Relaxed structures: Sr2Zn3As2O2

Films of Sr2Zn3As2O2 with (100) faces were cut to different thicknesses. Each has the bulk's composition, and bare surfaces. Indices refer to the conventional cell of the ordered crystal (I4/mmm). The in-plane lattice was held at the bulk's, and all atoms relaxed.

Sr2Zn3As2O2 (I4/mmm), relaxed in HSE06 (VASP):
{"group": "I4/mmm", "cell": {"a": 4.1, "c": 19.029}, "sites": [["As", "4e", 0, 0, 0.1692], ["O", "4c", 0, 0.5, 0], ["Sr", "4e", 0, 0, 0.4156], ["Zn", "2a", 0, 0, 0], ["Zn", "4d", 0, 0.5, 0.25]]}

Sr2Zn3As2O2 (I4/mmm), relaxed in PBEsol (VASP):
{"group": "I4/mmm", "cell": {"a": 4.07, "c": 18.689}, "sites": [["As", "4e", 0, 0, 0.1678], ["O", "4c", 0, 0.5, 0], ["Sr", "4e", 0, 0, 0.4145], ["Zn", "2a", 0, 0, 0], ["Zn", "4d", 0, 0.5, 0.25]]}

Sr2Zn3As2O2 (I4/mmm), relaxed in r2SCAN (VASP):
{"group": "I4/mmm", "cell": {"a": 4.088, "c": 19.0}, "sites": [["As", "4e", 0, 0, 0.1694], ["O", "4c", 0, 0.5, 0], ["Sr", "4e", 0, 0, 0.4151], ["Zn", "2a", 0, 0, 0], ["Zn", "4d", 0, 0.5, 0.25]]}

The (100) surface of Sr2Zn3As2O2 (I4/mmm), 4.1 Å film, relaxed in HSE06 (VASP):
18
Lattice="19.0292 0 0 0 4.1005 0 0 0 15.0351" pbc="T T F"
O 0 0 5.793
Sr 1.603 2.05 6.15
Sr 17.426 2.05 6.15
Zn 5.229 0 6.792
Zn 13.8 0 6.792
As 6.507 2.05 6.94
As 12.522 2.05 6.94
Zn 9.515 2.05 7.149
O 9.515 0 7.171
Zn 0 0 7.886
O 0 2.05 7.864
As 3.007 0 8.095
As 16.022 0 8.095
Zn 4.285 2.05 8.243
Zn 14.744 2.05 8.243
Sr 7.911 0 8.885
Sr 11.118 0 8.885
O 9.515 2.05 9.242

The (100) surface of Sr2Zn3As2O2 (I4/mmm), 4.1 Å film, relaxed in PBEsol (VASP):
18
Lattice="18.6892 0 0 0 4.07 0 0 0 15.0351" pbc="T T F"
O 0 0 5.82
Sr 1.6 2.035 6.176
Sr 17.089 2.035 6.176
Zn 5.107 0 6.825
Zn 13.582 0 6.825
As 6.415 2.035 6.845
As 12.274 2.035 6.845
Zn 9.345 2.035 7.12
O 9.345 0 7.151
Zn 0 0 7.915
O 0 2.035 7.885
As 2.93 0 8.19
As 15.76 0 8.19
Zn 4.238 2.035 8.211
Zn 14.452 2.035 8.211
Sr 7.745 0 8.859
Sr 10.945 0 8.859
O 9.345 2.035 9.215

The (100) surface of Sr2Zn3As2O2 (I4/mmm), 4.1 Å film, relaxed in r2SCAN (VASP):
18
Lattice="18.9982 0 0 0 4.0886 0 0 0 15.0351" pbc="T T F"
O 0 0 5.834
Sr 1.611 2.044 6.178
Sr 17.388 2.044 6.178
Zn 5.207 0 6.826
Zn 13.792 0 6.826
As 6.493 2.044 6.883
As 12.505 2.044 6.883
O 9.499 0 7.133
Zn 9.499 2.044 7.105
Zn 0 0 7.93
O 0 2.044 7.902
As 3.006 0 8.152
As 15.992 0 8.152
Zn 4.292 2.044 8.209
Zn 14.706 2.044 8.209
Sr 7.889 0 8.857
Sr 11.11 0 8.857
O 9.499 2.044 9.201

The (100) surface of Sr2Zn3As2O2 (I4/mmm), 6.1 Å film, relaxed in HSE06 (VASP):
27
Lattice="19.0292 0 0 0 4.1005 0 0 0 17.0701" pbc="T T F"
As 6.026 2.05 6.253
As 13.004 2.05 6.253
O 0 0 6.436
Zn 9.515 2.05 6.528
Zn 4.893 0 6.624
O 9.515 0 6.604
Zn 14.136 0 6.624
Sr 1.644 2.05 6.649
Sr 17.385 2.05 6.649
Zn 0 0 8.535
As 3.069 0 8.535
Sr 7.905 0 8.535
Sr 11.124 0 8.535
As 15.96 0 8.535
O 0 2.05 8.535
Zn 4.896 2.05 8.535
O 9.515 2.05 8.535
Zn 14.134 2.05 8.535
Zn 4.893 0 10.446
Zn 14.136 0 10.446
Sr 1.644 2.05 10.421
Sr 17.385 2.05 10.421
O 9.515 0 10.466
Zn 9.515 2.05 10.542
O 0 0 10.634
As 6.026 2.05 10.818
As 13.004 2.05 10.818

The (100) surface of Sr2Zn3As2O2 (I4/mmm), 6.1 Å film, relaxed in PBEsol (VASP):
27
Lattice="18.6892 0 0 0 4.07 0 0 0 17.0701" pbc="T T F"
As 5.957 2.035 6.255
As 12.732 2.035 6.255
O 0 0 6.433
Zn 9.345 2.035 6.531
O 9.345 0 6.621
Sr 1.638 2.035 6.647
Sr 17.052 2.035 6.647
Zn 4.815 0 6.683
Zn 13.874 0 6.683
Zn 0 0 8.535
As 3.008 0 8.535
Sr 7.741 0 8.535
Sr 10.948 0 8.535
As 15.682 0 8.535
O 0 2.035 8.535
Zn 4.835 2.035 8.535
O 9.345 2.035 8.535
Zn 13.854 2.035 8.535
Zn 4.815 0 10.387
O 9.345 0 10.449
Zn 13.874 0 10.387
Sr 1.638 2.035 10.423
Sr 17.052 2.035 10.423
Zn 9.345 2.035 10.539
O 0 0 10.637
As 5.957 2.035 10.815
As 12.732 2.035 10.815

The (100) surface of Sr2Zn3As2O2 (I4/mmm), 6.1 Å film, relaxed in r2SCAN (VASP):
27
Lattice="18.9982 0 0 0 4.0886 0 0 0 17.0701" pbc="T T F"
As 6.023 2.044 6.26
As 12.975 2.044 6.26
O 0 0 6.438
Zn 9.499 2.044 6.531
O 9.499 0 6.608
Sr 1.654 2.044 6.64
Sr 17.344 2.044 6.64
Zn 4.898 0 6.668
Zn 14.1 0 6.668
Zn 0 0 8.535
As 3.073 0 8.535
Sr 7.879 0 8.535
Sr 11.119 0 8.535
As 15.926 0 8.535
O 0 2.044 8.535
Zn 4.898 2.044 8.535
O 9.499 2.044 8.535
Zn 14.1 2.044 8.535
Zn 4.898 0 10.402
Zn 14.1 0 10.402
Sr 1.654 2.044 10.43
Sr 17.344 2.044 10.43
O 9.499 0 10.462
Zn 9.499 2.044 10.539
O 0 0 10.632
As 6.023 2.044 10.81
As 12.975 2.044 10.81

The (100) surface of Sr2Zn3As2O2 (I4/mmm), 8.1 Å film, relaxed in HSE06 (VASP):
36
Lattice="19.0292 0 0 0 4.1005 0 0 0 19.1052" pbc="T T F"
As 6.183 2.05 6.324
As 12.847 2.05 6.324
Zn 9.515 2.05 6.441
O 0 0 6.52
O 9.515 0 6.503
Zn 4.978 0 6.592
Zn 14.051 0 6.592
Sr 1.614 2.05 6.763
Sr 17.415 2.05 6.763
Sr 7.896 0 8.358
Sr 11.133 0 8.358
As 3.208 0 8.501
As 15.822 0 8.501
Zn 4.819 2.05 8.485
O 9.515 2.05 8.485
Zn 14.21 2.05 8.485
Zn 0 0 8.627
O 0 2.05 8.572
O 9.515 0 10.533
Zn 9.515 2.05 10.478
O 0 0 10.62
Zn 4.695 0 10.621
Zn 14.334 0 10.621
As 6.307 2.05 10.604
As 12.722 2.05 10.604
Sr 1.618 2.05 10.747
Sr 17.411 2.05 10.747
Sr 7.9 0 12.342
Sr 11.129 0 12.342
Zn 4.536 2.05 12.514
Zn 14.493 2.05 12.514
O 0 2.05 12.602
O 9.515 2.05 12.585
Zn 0 0 12.664
As 3.332 0 12.782
As 15.697 0 12.782

The (100) surface of Sr2Zn3As2O2 (I4/mmm), 8.1 Å film, relaxed in PBEsol (VASP):
36
Lattice="18.6892 0 0 0 4.07 0 0 0 19.1052" pbc="T T F"
As 6.082 2.035 6.333
As 12.608 2.035 6.333
O 0 0 6.488
O 9.345 0 6.549
Zn 9.345 2.035 6.478
Zn 4.87 0 6.662
Zn 13.819 0 6.662
Sr 1.613 2.035 6.736
Sr 17.076 2.035 6.736
Sr 7.736 0 8.401
Sr 10.953 0 8.401
As 3.117 0 8.532
As 15.572 0 8.532
O 0 2.035 8.543
Zn 4.737 2.035 8.497
O 9.345 2.035 8.517
Zn 13.952 2.035 8.497
Zn 0 0 8.597
Zn 9.345 2.035 10.508
O 0 0 10.588
Zn 4.608 0 10.608
O 9.345 0 10.562
Zn 14.082 0 10.608
As 6.227 2.035 10.573
As 12.462 2.035 10.573
Sr 1.609 2.035 10.704
Sr 17.081 2.035 10.704
Sr 7.731 0 12.369
Sr 10.958 0 12.369
Zn 4.475 2.035 12.443
Zn 14.214 2.035 12.443
Zn 0 0 12.627
O 0 2.035 12.556
O 9.345 2.035 12.617
As 3.263 0 12.772
As 15.426 0 12.772

The (100) surface of Sr2Zn3As2O2 (I4/mmm), 8.1 Å film, relaxed in r2SCAN (VASP):
36
Lattice="18.9982 0 0 0 4.0886 0 0 0 19.1052" pbc="T T F"
As 6.143 2.044 6.32
As 12.855 2.044 6.32
Zn 9.499 2.044 6.444
O 0 0 6.519
O 9.499 0 6.502
Zn 4.952 0 6.637
Zn 14.046 0 6.637
Sr 1.625 2.044 6.75
Sr 17.373 2.044 6.75
Sr 7.872 0 8.362
Sr 11.126 0 8.362
As 3.195 0 8.529
As 15.803 0 8.529
Zn 4.802 2.044 8.487
O 9.499 2.044 8.482
Zn 14.197 2.044 8.487
Zn 0 0 8.625
O 0 2.044 8.574
O 9.499 0 10.531
Zn 9.499 2.044 10.48
O 0 0 10.623
Zn 4.697 0 10.618
Zn 14.301 0 10.618
As 6.304 2.044 10.576
As 12.694 2.044 10.576
Sr 1.627 2.044 10.743
Sr 17.371 2.044 10.743
Sr 7.874 0 12.355
Sr 11.124 0 12.355
Zn 4.547 2.044 12.468
Zn 14.451 2.044 12.468
O 0 2.044 12.603
O 9.499 2.044 12.587
Zn 0 0 12.662
As 3.356 0 12.785
As 15.642 0 12.785
